Computed properties of Hf3MoC2N2 (P4mm)

Hf3MoC2N2 was modelled from Hf3TiC2N2 (P4mm; itself made from HfC by substitution) by replacing Ti by Mo.

Method
VASP relaxed the cell in PBE, with PBE PAW potentials (C, N, Mo_sv, Hf_pv), a 520 eV cutoff, Gaussian smearing of 0.1 eV. A copy was also relaxed with the machine-learned potential MACE-MPA-0.

Computing times, on virtual CPUs of a shared server
Method | k-points | One run
PBE (VASP) | 11×11×4 | 2.4 min on 1 CPU
SCAN (VASP) | 11×11×4 | 4.8 min on 2 CPUs
MACE-MPA-0 | n/a | under 1 s on 1 CPU
One run is the wall time to compute the 8-atom cell from scratch, at fixed geometry with those k-points, plus any analysis of its bands, orbitals and charges, which differs between methods.

A machine-learned potential finds that this structure, once disturbed, distorts and gains at least 18 meV per atom. The density of states is a broadened average over interpolated bands, and can be 20% or more from the value at the Fermi level itself. The formation energy's elemental references include diamond-cubic C.

Structure
The crystal is tetragonal, P4mm (No. 99), with a = 3.212 Å, c = 9.104 Å. Its sites are C 1a (0, 0, 0.253), 1b (1/2, 1/2, 0.994); N 1b (1/2, 1/2, 0.503), 1a (0, 0, 0.747); Mo 1a (0, 0, 0.489); Hf 1a (0, 0, 0.007), 1b (1/2, 1/2, 0.260), 1b (1/2, 1/2, 0.746).

Properties
Method | Formation energy (eV/atom) | Volume per atom (Å³) | Bulk modulus (GPa) | Density of states at E_F (states/eV per atom)
PBE | −1.012 | 11.74 | n/a | 0.41
MACE-MPA-0 | −1.090 | 11.73 | 282 | n/a

It has no band gap in PBE.

Stability
At 0 K, MACE-MPA-0 finds it unstable, with imaginary vibration in a supercell of 32 atoms (down to 46i cm⁻¹).